Relaxed structures: TiNbGe

In TiNbGe, every Nb atom was replaced by V, Zr or Mo. Each began in the structure of TiNbGe, and the atoms and the lattice relaxed within its symmetry.

TiNbGe (Pmm2), relaxed in PBEsol:
{"group": "Pmm2", "cell": {"a": 3.594, "b": 3.73, "c": 7.271}, "sites": [["Ge", "1a", 0, 0, 0.6379], ["Ge", "1d", 0.5, 0.5, 0.0926], ["Nb", "1b", 0, 0.5, 0.3677], ["Nb", "1d", 0.5, 0.5, 0.7308], ["Ti", "1a", 0, 0, 0.9993], ["Ti", "1c", 0.5, 0, 0.3625]]}

TiVGe (Pmm2), relaxed in PBEsol:
{"group": "Pmm2", "cell": {"a": 3.476, "b": 3.595, "c": 7.032}, "sites": [["Ge", "1a", 0, 0, 0.363], ["Ge", "1d", 0.5, 0.5, 0.9074], ["Ti", "1a", 0, 0, 0.0004], ["Ti", "1b", 0, 0.5, 0.631], ["V", "1c", 0.5, 0, 0.6366], ["V", "1d", 0.5, 0.5, 0.2709]]}

TiZrGe (Pmm2), relaxed in PBEsol:
{"group": "Pmm2", "cell": {"a": 3.766, "b": 3.815, "c": 7.432}, "sites": [["Ge", "1a", 0, 0, 0.3596], ["Ge", "1d", 0.5, 0.5, 0.909], ["Ti", "1a", 0, 0, 0.9939], ["Ti", "1b", 0, 0.5, 0.6362], ["Zr", "1c", 0.5, 0, 0.6389], ["Zr", "1d", 0.5, 0.5, 0.2719]]}

TiMoGe (Pmm2), relaxed in PBEsol:
{"group": "Pmm2", "cell": {"a": 3.266, "b": 4.032, "c": 6.955}, "sites": [["Ge", "1a", 0, 0, 0.3574], ["Ge", "1d", 0.5, 0.5, 0.9142], ["Mo", "1c", 0.5, 0, 0.6521], ["Mo", "1d", 0.5, 0.5, 0.2833], ["Ti", "1a", 0, 0, 0.9867], ["Ti", "1b", 0, 0.5, 0.6156]]}

TiMoGe (Pmm2), held on the lattice of TiNbGe, relaxed in r2SCAN:
{"group": "Pmm2", "cell": {"a": 3.682, "b": 3.705, "c": 7.315}, "sites": [["Ge", "1a", 0, 0, 0.6374], ["Ge", "1d", 0.5, 0.5, 0.0902], ["Mo", "1b", 0, 0.5, 0.3643], ["Mo", "1d", 0.5, 0.5, 0.7272], ["Ti", "1a", 0, 0, 0.0078], ["Ti", "1c", 0.5, 0, 0.3637]]}

TiMoGe (Pmm2), held on the lattice of TiNbGe, relaxed in PBEsol:
{"group": "Pmm2", "cell": {"a": 3.595, "b": 3.729, "c": 7.271}, "sites": [["Ge", "1a", 0, 0, 0.6379], ["Ge", "1d", 0.5, 0.5, 0.0904], ["Mo", "1b", 0, 0.5, 0.3669], ["Mo", "1d", 0.5, 0.5, 0.7275], ["Ti", "1a", 0, 0, 0.0071], ["Ti", "1c", 0.5, 0, 0.3609]]}
